Relaxed structures: Al3GaTe4

In Al3GaTe4 at 3 GPa, every Te atom was replaced by P, S or Se. Each began in the structure of Al3GaTe4, and the atoms and the lattice relaxed at 3 GPa within its symmetry.

Al3GaP4 (I422), at 3 GPa, relaxed in PBEsol (VASP):
{"group": "I422", "cell": {"a": 6.282, "c": 6.176}, "sites": [["Al", "2a", 0, 0, 0], ["Al", "4c", 0, 0.5, 0], ["Ga", "2b", 0, 0, 0.5], ["P", "8j", 0.2064, 0.2936, 0.25]]}

Al3GaS4 (I422), at 3 GPa, relaxed in PBEsol (VASP):
{"group": "I422", "cell": {"a": 7.145, "c": 5.755}, "sites": [["Al", "2a", 0, 0, 0], ["Al", "4c", 0, 0.5, 0], ["Ga", "2b", 0, 0, 0.5], ["S", "8j", 0.1718, 0.3282, 0.25]]}

Al3GaSe4 (I422), at 3 GPa, relaxed in PBEsol (VASP):
{"group": "I422", "cell": {"a": 7.398, "c": 6.016}, "sites": [["Al", "2a", 0, 0, 0], ["Al", "4c", 0, 0.5, 0], ["Ga", "2b", 0, 0, 0.5], ["Se", "8j", 0.1783, 0.3217, 0.25]]}
